Crystal record: Sc6B2InSn (Fm-3m)

This crystal was modelled from Sc3BSn (Pm-3m) by replacing 50% of the Sn by In in an ordered pattern.

VASP relaxed the cell in PBEsol, with PBE PAW potentials (B, Sc_sv, In_d, Sn_d), a 520 eV cutoff, Gaussian smearing of 0.1 eV. A copy was also relaxed with the machine-learned potential PET-OMAD-S.

Computing times, on virtual CPUs of a shared Intel Xeon server
Method | k-points | One run
PBEsol (VASP) | 6×6×6 | 2.7 min on 1 CPU
rSCAN (VASP) | 6×6×6 | 5.4 min on 1 CPU
PET-OMAD-S | n/a | under 1 s on 1 CPU
One run is the wall time to compute the 10-atom cell from scratch, at fixed geometry with those k-points, plus any analysis of its bands, orbitals and charges, which differs between methods.

The thermal expansion is from quasi-harmonic theory to first order, for the perfect crystal. Against 85 measured crystals, PBEsol's mean coefficient was typically 8% off in insulators and 12% in metals, mostly too low, and one time in ten a quarter off or more. The phonons were computed in supercells, with k-meshes of their own and a smearing of 0.3 eV. The learned potential's expansion is only a rough guide: typically 10% off PBEsol's, and at times a third or more. A metal's electrons add a small part, which the learned potential leaves out. The heat capacity is that of harmonic phonons and any free electrons at the static lattice, with the work of expansion. Against 97 measured crystals, PBEsol's heat capacity was typically 1.5% off, and one time in ten 5% or more.

The crystal is cubic, Fm-3m (No. 225), with a = 9.238 Å. Its sites are B 8c (1/4, 1/4, 1/4); Sc 24d (0, 1/4, 1/4); In 4a (0, 0, 0); Sn 4b (0, 0, 1/2).

At 0 K, PBEsol finds no imaginary vibration at the zone centre. Its PBEsol energy of mixing from Sc3BSn and Sc3BIn in the Pm-3m structure is −6 meV/atom.

Property | PBEsol | PET-OMAD-S
Formation energy (eV/atom) | −0.532 | −0.536
Volume per atom (Å³) | 19.71 | 19.66
Mean linear thermal expansion coefficient at 300 K (10⁻⁶/K) | 9.08 | 9.02
Heat capacity at constant pressure at 300 K (J/(K·mol of atoms)) | 22.5 | 22.3

It has no band gap in PBEsol, and the states at the Fermi level are mainly Sc d.